Crystal record: RbKPb2Bi2 (P3m1)

This crystal was modelled from RbKPb2As2 (P3m1) by replacing As by Bi.

HSE06: hybrid DFT (our DFT code), gave the structure
r2SCAN: meta-GGA DFT (our DFT code), relaxed for itself
r2SCAN+SOC: meta-GGA DFT (our DFT code), relaxed for itself
LDA+SOC: plane-wave DFT (VASP), at the HSE06 geometry

Computing times, on virtual CPUs of a shared AMD EPYC server
Method | k-points | One run
HSE06 (our DFT code) | 7×7×2 | 96 s on 2 CPUs
r2SCAN (our DFT code) | 7×7×2 | 37 s on 1 CPU
LDA+SOC (VASP) | 7×7×2 | not given
MGGAC (VASP) | 7×7×2 | not given
r2SCAN+SOC (our DFT code) | 7×7×2 | 64 s on 1 CPU
M06-SX (VASP) | 4×4×1 | not given
One run is the wall time to compute the 6-atom cell from scratch, at fixed geometry with those k-points, plus any analysis of its bands, orbitals and charges, which differs between methods.

Band gap (eV): HSE06 gives 0.41, r2SCAN gives 0.36, r2SCAN+SOC gives 0.00, LDA+SOC gives 0.00
Formation energy (eV/atom): HSE06 gives −0.299, r2SCAN gives −0.375, r2SCAN+SOC gives −0.381
Volume per atom (Å³): HSE06 gives 41.65, r2SCAN gives 41.40, r2SCAN+SOC gives 41.73
Harmonic-mean hole mass (m_e): HSE06 gives 0.24, r2SCAN gives 0.25

In HSE06 the gap is indirect.

At 0 K, PBEsol in our DFT code finds no imaginary vibration at the zone centre.

The crystal is trigonal (P3m1). Its primitive cell in fractional coordinates:
a, b, c = 4.676, 4.676, 13.197 Å; α, β, γ = 90°, 90°, 120°
K 0.3333 0.6667 0.5119
Bi 0 0 0.3332
Bi 0.3333 0.6667 0.8199
Rb 0 0 0.011
Pb 0.6667 0.3333 0.2216
Pb 0.6667 0.3333 0.7086